Monoclinic Zr2TiV3N8 from first principles

Zr2TiV3N8 was modelled from ZrTi2N4 (Cmcm) by replacing 75% of the Ti by V in an ordered pattern.

How was it computed?
The geometry is from r2SCAN (our DFT code, 500 eV cutoff) under symmetry constraints. Values from the hybrid HSE06 (our DFT code) and PBEsol (our DFT code) follow a separate relaxation.

Computing times, on virtual CPUs of a shared AMD EPYC server
Method | k-points | One run
r2SCAN (our DFT code) | 11×11×3 | 3.2 min on 1 CPU
r2SCAN (VASP) | 11×11×3 | not given
PBEsol (our DFT code) | 11×11×3 | 2.3 min on 1 CPU
r2SCAN+D3(BJ) (our DFT code) | 11×11×3 | 98 s on 1 CPU
HSE06 (our DFT code) | 10×10×3 | 85 s on 8 CPUs
PBEsol+DMFT (w2dynamics) | 12×12×4 | not given
One run is the wall time to compute the 14-atom cell from scratch, at fixed geometry with those k-points, plus any analysis of its bands, orbitals and charges, which differs between methods. DMFT's k-points and times are for primitive cells, which can have fewer atoms, and one run covers its bands and all the iterations of its loop.

HSE06 tends to make a metal's bands too wide and its moments too large, so a GGA is often nearer to measurement. The density of states is a broadened average over interpolated bands, and can be 20% or more from the value at the Fermi level itself.

Where are the atoms?
The crystal is monoclinic, Cm (No. 8), with a = 9.529 Å, b = 2.948 Å, c = 9.850 Å, β = 90.2°. Its sites are N 2a (0.004, 0, 0.006), 2a (0.998, 0, 0.497), 2a (0.449, 0, 0.248), 2a (0.548, 0, 0.742), 2a (0.267, 0, 0.611), 2a (0.730, 0, 0.384), 2a (0.735, 0, 0.118), 2a (0.276, 0, 0.881); V 2a (0.380, 0, 0.076), 2a (0.614, 0, 0.567), 2a (0.365, 0, 0.440); Ti 2a (0.635, 0, 0.938); Zr 2a (0.123, 0, 0.247), 2a (0.877, 0, 0.745).

What is known of its stability?
At 0 K, the machine-learned potential PET-OMat-S finds it unstable, with imaginary vibration at the zone centre (down to 87i cm⁻¹).

What does the calculation predict?
Property | r2SCAN | HSE06 | PBEsol
Formation energy (eV/atom) | −1.407 | −1.285 | −1.349
Volume per atom (Å³) | 9.88 | 9.77 | 9.66
Density of states within 0.4 eV of E_F (states/eV per atom) | 0.40 | 0.09 | 0.44

It has no band gap in r2SCAN, and the states at the Fermi level are mainly V d. It has none in HSE06 either. The tight-binding model GFN1-xTB has no result, as it relaxes the crystal to another structure. Dynamical mean-field theory (PBEsol+DMFT in w2dynamics; U = 5.8 eV and J = 0.64 eV on V d; a static U of 6 eV on N p) describes the paramagnet at 600 K. Such results depend on U and J, and some true Mott insulators stay metals. The paramagnet is a Fermi liquid. It has a mass enhancement of 1.3 and no large unscreened d moment.